Relaxed structures: NbAs2

Films of NbAs2 were cut with (100) or (110) faces. Each has the bulk's composition, and bare surfaces. The in-plane lattice was held at the bulk's, and all atoms relaxed.

The (110) surface of NbAs2 (C2/m), 9.3 Å film, relaxed in LDA (GPAW):
18
Lattice="4.9273 0.0001 0 -1.3658 6.8429 0 0 0 21.694" pbc="T T F"
As 0.545 1.11 6.676
As -0.711 4.089 7.204
Nb 3.068 1.818 7.321
As 1.69 3.892 8.1
Nb 3.092 6.189 8.339
As 2.013 0.055 8.977
As 4.42 1.706 9.621
Nb 1.978 2.428 10.335
As 3.323 4.701 10.403
As 0.638 4.498 11.291
Nb 1.983 6.771 11.359
As 0.907 0.651 12.073
As 3.315 2.302 12.717
Nb 0.87 3.01 13.355
As 2.272 5.307 13.594
Nb 2.259 0.538 14.373
As -0.255 5.111 14.49
As -0.144 1.246 15.018
